Computed properties of Cs2LiCoI6 (P-3m1)

Cs2LiCoI6 was derived from Cs2LiMnI6 (P-3m1) by replacing Mn by Co.

We optimised the atoms and lattice with plane-wave r2SCAN in VASP, keeping the symmetry. We then ran the hybrid HSE06 (VASP) on the result. For comparison we relaxed it with PBEsol (Quantum ESPRESSO).

Computing times, on virtual CPUs of a shared Intel Xeon server
Method | k-points | One run
r2SCAN (VASP) | 5×5×5 | not given
r2SCAN (GPAW) | 5×5×5 | 18 min on 6 CPUs
PBEsol (Quantum ESPRESSO) | 5×5×5 | not given
HSEsol (VASP) | 3×3×3 | not given
HSE06 (VASP) | 6×6×6 | not given
One run is the wall time to compute the 10-atom cell from scratch, at fixed geometry with those k-points, plus any analysis of its bands, orbitals and charges, which differs between methods. HSE06 (VASP) takes its exact exchange from every second k-point along each axis.

The properties listed below are for a state with no moment on Co. Spin-orbit coupling is left out of the properties listed below, though the crystal holds I. The formation energy's elemental references include the I2 molecule.

Method | Band gap (eV) | Formation energy (eV/atom) | Volume per atom (Å³) | Harmonic-mean hole mass (m_e)
r2SCAN | 1.02 | −1.201 | 39.19 | 1.02
HSE06 | 1.79 | n/a | n/a | n/a
PBEsol | 0.78 | −1.096 | 36.64 | n/a

In r2SCAN the gap is indirect; the valence edge is mainly I p; the conduction edge is mainly Co d. PBEsol+DMFT in the program w2dynamics has no result, as it moved more charge than its fixed density allows.

At 0 K, the machine-learned potential PET-OMat-S finds no imaginary vibration in a supercell of 80 atoms.

The crystal is trigonal (P-3m1). Its primitive cell in fractional coordinates:
a, b, c = 8.069, 8.069, 6.95 Å; α, β, γ = 90°, 90°, 120°
Li 0 0 0
Co 0 0 0.5
I 0.1555 0.8445 0.7209
I 0.8445 0.1555 0.2791
I 0.1555 0.311 0.7209
I 0.8445 0.689 0.2791
I 0.689 0.8445 0.7209
I 0.311 0.1555 0.2791
Cs 0.3333 0.6667 0.2645
Cs 0.6667 0.3333 0.7355

Li has 6 I at 2.91 Å; Co has 6 I at 2.66 Å.